Computed properties of TaIrAl (P-62m)

The starting structure is a calculated one from the Open Quantum Materials Database.

The geometry is from r2SCAN (our DFT code, 500 eV cutoff) under symmetry constraints. Values from PBEsol (our DFT code) follow a separate relaxation.

Computing times, on virtual CPUs of a shared AMD EPYC server
Method | k-points | One run
r2SCAN (our DFT code) | 5×5×10 | 63 s on 1 CPU
PBEsol (our DFT code) | 5×5×10 | 34 s on 1 CPU
MS1 (VASP) | 5×5×10 | not given
r2SCAN+rVV10 (our DFT code) | 5×5×10 | 1.7 min on 2 CPUs
HSE06 (our DFT code) | 5×5×10 | 2.4 min on 6 CPUs
One run is the wall time to compute the 9-atom cell from scratch, at fixed geometry with those k-points, plus any analysis of its bands, orbitals and charges, which differs between methods.

The resistivity is only the part that phonons cause in a perfect, ordered crystal, by the Boltzmann equation with harmonic phonons and no thermal expansion. In tests, half of 74 compounds measured 1.1 to 2 times r2SCAN's value, or 1.2 to 2.1 times PBEsol's, in part from their defects. A quarter measured more, carbides often several times as much, and a few about a third less than was computed. Spin-orbit coupling is left out, and can matter with Ir or Ta: in tests with Ta, W, Re, Ir and Pt, leaving it out put the resistivity 4 to 36% low. The mean over directions is the inverse of the mean conductivity, and is near a polycrystal's value.

The crystal is hexagonal (P-62m). Its primitive cell in fractional coordinates:
a, b, c = 7.431, 7.431, 2.922 Å; α, β, γ = 90°, 90°, 120°
Al 0.7122 0 0.5
Al 0.2878 0.2878 0.5
Al 0 0.7122 0.5
Ta 0.3719 0 0
Ta 0.6281 0.6281 0
Ta 0 0.3719 0
Ir 0 0 0
Ir 0.3333 0.6667 0.5
Ir 0.6667 0.3333 0.5

Formation energy (eV/atom): r2SCAN gives −0.720, PBEsol gives −0.648
Volume per atom (Å³): r2SCAN gives 15.53, PBEsol gives 15.35
Resistivity from phonons at 300 K (mean over directions), in μΩ cm: r2SCAN gives 73.1, PBEsol gives 57.2
Bulk modulus (GPa): PBEsol gives 235

It has no band gap in r2SCAN, and the states at the Fermi level are mainly Ta d and Ir d. It has none in HSE06 either.

At 0 K, r2SCAN finds no imaginary vibration in a supercell of 144 atoms.